Computed properties of In2Ga2AlP5 (C2)

In2Ga2AlP5 was derived from In2Ga2AlP5 (Imm2; itself made from InP by substitution) by rearranging the Al and Ga atoms into a pattern of space group C2.

r2SCAN: meta-GGA DFT (VASP), gave the structure
HSE06: hybrid DFT (VASP), at the r2SCAN geometry
PBEsol: plane-wave DFT (VASP), relaxed for itself

Computing times, on virtual CPUs of a shared Intel Xeon server
Method | k-points | One run
r2SCAN (VASP) | 4×4×4 | 2.7 min on 8 CPUs
PBEsol (VASP) | 4×4×4 | 1.7 min on 6 CPUs
MS2 (VASP) | 4×4×4 | 12 min on 4 CPUs
HSE06 (VASP) | 2×2×2 | 4 min on 12 CPUs
One run is the wall time to compute the 20-atom cell from scratch, at fixed geometry with those k-points, plus any analysis of its bands, orbitals and charges, which differs between methods.

The formation energy's elemental references include orthorhombic P.

The crystal is monoclinic (C2). Its primitive cell in extended XYZ format, in Å:
20
Lattice="-3.9775 3.975 0 -3.9786 -3.976 0 1.9893 1.988 14.1637" pbc="T T T"
Al 0 0 5.583
Al 0 0 11.331
Ga -3.978 -0.001 5.581
Ga -3.978 -0.001 11.333
Ga -1.989 1.987 2.922
Ga -1.989 -1.988 2.923
P -3.978 1.989 10.018
P 0 1.986 10.018
P -5.969 -0.001 6.891
P -1.987 0 6.891
P -3.978 1.988 4.254
P -3.978 -1.989 4.254
P -5.968 0 1.605
P -1.988 -0.001 1.605
P -1.991 3.975 12.644
P -1.987 0 12.644
In 0 0 0.045
In -3.978 -0.001 0.046
In -1.989 1.987 8.455
In -1.989 -1.988 8.455

Property | r2SCAN | HSE06 | PBEsol
Band gap (eV) | 1.75 | 2.18 | 1.29
Formation energy (eV/atom) | −0.483 | n/a | −0.338
Volume per atom (Å³) | 22.40 | n/a | 22.17
Harmonic-mean electron mass (m_e) | n/a | n/a | 0.146

In r2SCAN the gap is direct in this ordered cell; the valence edge is mainly P p; the conduction edge is mainly P s and Ga s.

At 0 K, the machine-learned potential PET-OMat-S+D3(BJ) finds no imaginary vibration in a supercell of 80 atoms. In r2SCAN another ordering, of space group F222, lies 2 meV/atom lower.